Relaxed structures: Mo3Sn

Biaxial strain was applied to Mo3Sn in the (001) plane. Positive strain is tensile. The atoms and the rest of the lattice relaxed, so that the only stress is the imposed one.

Mo3Sn (Pm-3n), relaxed in r2SCAN+D3(BJ) (our DFT code):
{"group": "Pm-3n", "cell": {"a": 5.071}, "sites": [["Mo", "6c", 0, 0.5, 0.25], ["Sn", "2a", 0, 0, 0]]}

Mo3Sn (Pm-3n), -1% biaxial strain in the (001) plane, relaxed in r2SCAN (our DFT code):
{"group": "P4_2/mmc", "cell": {"a": 5.043, "c": 5.127}, "sites": [["Mo", "2e", 0, 0, 0.25], ["Mo", "4k", 0.2492, 0.5, 0.5], ["Sn", "2c", 0, 0.5, 0]]}

Mo3Sn (Pm-3n), -1% biaxial strain in the (001) plane, relaxed in PBEsol (our DFT code):
{"group": "P4_2/mmc", "cell": {"a": 5.013, "c": 5.097}, "sites": [["Mo", "2e", 0, 0, 0.25], ["Mo", "4k", 0.2492, 0.5, 0.5], ["Sn", "2c", 0, 0.5, 0]]}

Mo3Sn (Pm-3n), -1% biaxial strain in the (001) plane, relaxed in r2SCAN+D3(BJ) (our DFT code):
{"group": "P4_2/mmc", "cell": {"a": 5.02, "c": 5.103}, "sites": [["Mo", "2e", 0, 0, 0.25], ["Mo", "4k", 0.2492, 0.5, 0.5], ["Sn", "2c", 0, 0.5, 0]]}

Mo3Sn (Pm-3n), -1% biaxial strain in the (001) plane, relaxed in TM (VASP):
{"group": "P4_2/mmc", "cell": {"a": 5.03, "c": 5.119}, "sites": [["Mo", "2e", 0, 0, 0.25], ["Mo", "4k", 0.2492, 0.5, 0.5], ["Sn", "2c", 0, 0.5, 0]]}

Mo3Sn (Pm-3n), -1% biaxial strain in the (001) plane, relaxed in HSE06 (our DFT code):
{"group": "P4_2/mmc", "cell": {"a": 5.016, "c": 5.099}, "sites": [["Mo", "2e", 0, 0, 0.25], ["Mo", "4k", 0.249, 0.5, 0.5], ["Sn", "2c", 0, 0.5, 0]]}

Mo3Sn (Pm-3n), -1% biaxial strain in the (001) plane, relaxed in HISS (our DFT code):
{"group": "P4_2/mmc", "cell": {"a": 4.998, "c": 5.079}, "sites": [["Mo", "2e", 0, 0, 0.25], ["Mo", "4k", 0.249, 0.5, 0.5], ["Sn", "2c", 0, 0.5, 0]]}

Mo3Sn (Pm-3n), -2% biaxial strain in the (001) plane, relaxed in r2SCAN (our DFT code):
{"group": "P4_2/mmc", "cell": {"a": 4.992, "c": 5.163}, "sites": [["Mo", "2e", 0, 0, 0.25], ["Mo", "4k", 0.2484, 0.5, 0.5], ["Sn", "2c", 0, 0.5, 0]]}

Mo3Sn (Pm-3n), -2% biaxial strain in the (001) plane, relaxed in PBEsol (our DFT code):
{"group": "P4_2/mmc", "cell": {"a": 4.962, "c": 5.132}, "sites": [["Mo", "2e", 0, 0, 0.25], ["Mo", "4k", 0.2485, 0.5, 0.5], ["Sn", "2c", 0, 0.5, 0]]}

Mo3Sn (Pm-3n), -2% biaxial strain in the (001) plane, relaxed in r2SCAN+D3(BJ) (our DFT code):
{"group": "P4_2/mmc", "cell": {"a": 4.969, "c": 5.138}, "sites": [["Mo", "2e", 0, 0, 0.25], ["Mo", "4k", 0.2485, 0.5, 0.5], ["Sn", "2c", 0, 0.5, 0]]}

Mo3Sn (Pm-3n), -2% biaxial strain in the (001) plane, relaxed in TM (VASP):
{"group": "P4_2/mmc", "cell": {"a": 4.979, "c": 5.156}, "sites": [["Mo", "2e", 0, 0, 0.25], ["Mo", "4k", 0.2485, 0.5, 0.5], ["Sn", "2c", 0, 0.5, 0]]}

Mo3Sn (Pm-3n), -2% biaxial strain in the (001) plane, relaxed in HSE06 (our DFT code):
{"group": "P4_2/mmc", "cell": {"a": 4.965, "c": 5.134}, "sites": [["Mo", "2e", 0, 0, 0.25], ["Mo", "4k", 0.2481, 0.5, 0.5], ["Sn", "2c", 0, 0.5, 0]]}

Mo3Sn (Pm-3n), -2% biaxial strain in the (001) plane, relaxed in HISS (our DFT code):
{"group": "P4_2/mmc", "cell": {"a": 4.948, "c": 5.112}, "sites": [["Mo", "2e", 0, 0, 0.25], ["Mo", "4k", 0.2482, 0.5, 0.5], ["Sn", "2c", 0, 0.5, 0]]}

Mo3Sn (Pm-3n), -3% biaxial strain in the (001) plane, relaxed in r2SCAN (our DFT code):
{"group": "P4_2/mmc", "cell": {"a": 4.941, "c": 5.2}, "sites": [["Mo", "2e", 0, 0, 0.25], ["Mo", "4k", 0.2477, 0.5, 0.5], ["Sn", "2c", 0, 0.5, 0]]}

Mo3Sn (Pm-3n), -3% biaxial strain in the (001) plane, relaxed in PBEsol (our DFT code):
{"group": "P4_2/mmc", "cell": {"a": 4.912, "c": 5.171}, "sites": [["Mo", "2e", 0, 0, 0.25], ["Mo", "4k", 0.2478, 0.5, 0.5], ["Sn", "2c", 0, 0.5, 0]]}

Mo3Sn (Pm-3n), -3% biaxial strain in the (001) plane, relaxed in r2SCAN+D3(BJ) (our DFT code):
{"group": "P4_2/mmc", "cell": {"a": 4.919, "c": 5.175}, "sites": [["Mo", "2e", 0, 0, 0.25], ["Mo", "4k", 0.2478, 0.5, 0.5], ["Sn", "2c", 0, 0.5, 0]]}

Mo3Sn (Pm-3n), -3% biaxial strain in the (001) plane, relaxed in TM (VASP):
{"group": "P4_2/mmc", "cell": {"a": 4.928, "c": 5.192}, "sites": [["Mo", "2e", 0, 0, 0.25], ["Mo", "4k", 0.2479, 0.5, 0.5], ["Sn", "2c", 0, 0.5, 0]]}

Mo3Sn (Pm-3n), -3% biaxial strain in the (001) plane, relaxed in HSE06 (our DFT code):
{"group": "P4_2/mmc", "cell": {"a": 4.914, "c": 5.171}, "sites": [["Mo", "2e", 0, 0, 0.25], ["Mo", "4k", 0.2474, 0.5, 0.5], ["Sn", "2c", 0, 0.5, 0]]}

Mo3Sn (Pm-3n), -3% biaxial strain in the (001) plane, relaxed in HISS (our DFT code):
{"group": "P4_2/mmc", "cell": {"a": 4.897, "c": 5.148}, "sites": [["Mo", "2e", 0, 0, 0.25], ["Mo", "4k", 0.2476, 0.5, 0.5], ["Sn", "2c", 0, 0.5, 0]]}

Mo3Sn (Pm-3n), -3% biaxial strain in the (001) plane, other dimensions held, relaxed in r2SCAN (our DFT code):
{"group": "P4_2/mmc", "cell": {"a": 4.941, "c": 5.094}, "sites": [["Mo", "2e", 0, 0, 0.25], ["Mo", "4k", 0.2487, 0.5, 0.5], ["Sn", "2c", 0, 0.5, 0]]}

Mo3Sn (Pm-3n), -3% biaxial strain in the (001) plane, other dimensions held, relaxed in PBEsol (our DFT code):
{"group": "P4_2/mmc", "cell": {"a": 4.912, "c": 5.063}, "sites": [["Mo", "2e", 0, 0, 0.25], ["Mo", "4k", 0.2487, 0.5, 0.5], ["Sn", "2c", 0, 0.5, 0]]}

Mo3Sn (Pm-3n), -3% biaxial strain in the (001) plane, other dimensions held, relaxed in r2SCAN+D3(BJ) (our DFT code):
{"group": "P4_2/mmc", "cell": {"a": 4.919, "c": 5.071}, "sites": [["Mo", "2e", 0, 0, 0.25], ["Mo", "4k", 0.2487, 0.5, 0.5], ["Sn", "2c", 0, 0.5, 0]]}

Mo3Sn (Pm-3n), -3% biaxial strain in the (001) plane, other dimensions held, relaxed in TM (VASP):
{"group": "P4_2/mmc", "cell": {"a": 4.928, "c": 5.081}, "sites": [["Mo", "2e", 0, 0, 0.25], ["Mo", "4k", 0.2488, 0.5, 0.5], ["Sn", "2c", 0, 0.5, 0]]}

Mo3Sn (Pm-3n), -3% biaxial strain in the (001) plane, other dimensions held, relaxed in HSE06 (our DFT code):
{"group": "P4_2/mmc", "cell": {"a": 4.914, "c": 5.066}, "sites": [["Mo", "2e", 0, 0, 0.25], ["Mo", "4k", 0.2484, 0.5, 0.5], ["Sn", "2c", 0, 0.5, 0]]}

Mo3Sn (Pm-3n), -3% biaxial strain in the (001) plane, other dimensions held, relaxed in HISS (our DFT code):
{"group": "P4_2/mmc", "cell": {"a": 4.897, "c": 5.049}, "sites": [["Mo", "2e", 0, 0, 0.25], ["Mo", "4k", 0.2484, 0.5, 0.5], ["Sn", "2c", 0, 0.5, 0]]}
